Relaxed structures: SrAu4Bi4

In SrAu4Bi4, every Bi atom was replaced by As or Sb. Each began in the structure of SrAu4Bi4, and the atoms and the lattice relaxed within its symmetry.

SrAu4Bi4 (I4/m), relaxed in r2SCAN:
{"group": "I4/m", "cell": {"a": 9.898, "c": 5.067}, "sites": [["Au", "8h", 0.0763, 0.8051, 0.5], ["Bi", "8h", 0.1407, 0.6567, 0], ["Sr", "2a", 0, 0, 0]]}

SrAu4As4 (I4/m), relaxed in PBEsol:
{"group": "I4/m", "cell": {"a": 9.059, "c": 4.95}, "sites": [["As", "8h", 0.1608, 0.6917, 0], ["Au", "8h", 0.0736, 0.7248, 0.5], ["Sr", "2a", 0, 0, 0]]}

SrAu4Sb4 (I4/m), held on the lattice of SrAu4Bi4, relaxed in r2SCAN:
{"group": "I4/m", "cell": {"a": 9.901, "c": 5.066}, "sites": [["Au", "8h", 0.0837, 0.757, 0.5], ["Sb", "8h", 0.1541, 0.665, 0], ["Sr", "2a", 0, 0, 0]]}

SrAu4Sb4 (I4/m), held on the lattice of SrAu4Bi4, relaxed in PBEsol:
{"group": "I4/m", "cell": {"a": 9.739, "c": 5.024}, "sites": [["Au", "8h", 0.0788, 0.7826, 0.5], ["Sb", "8h", 0.1473, 0.6622, 0], ["Sr", "2a", 0, 0, 0]]}
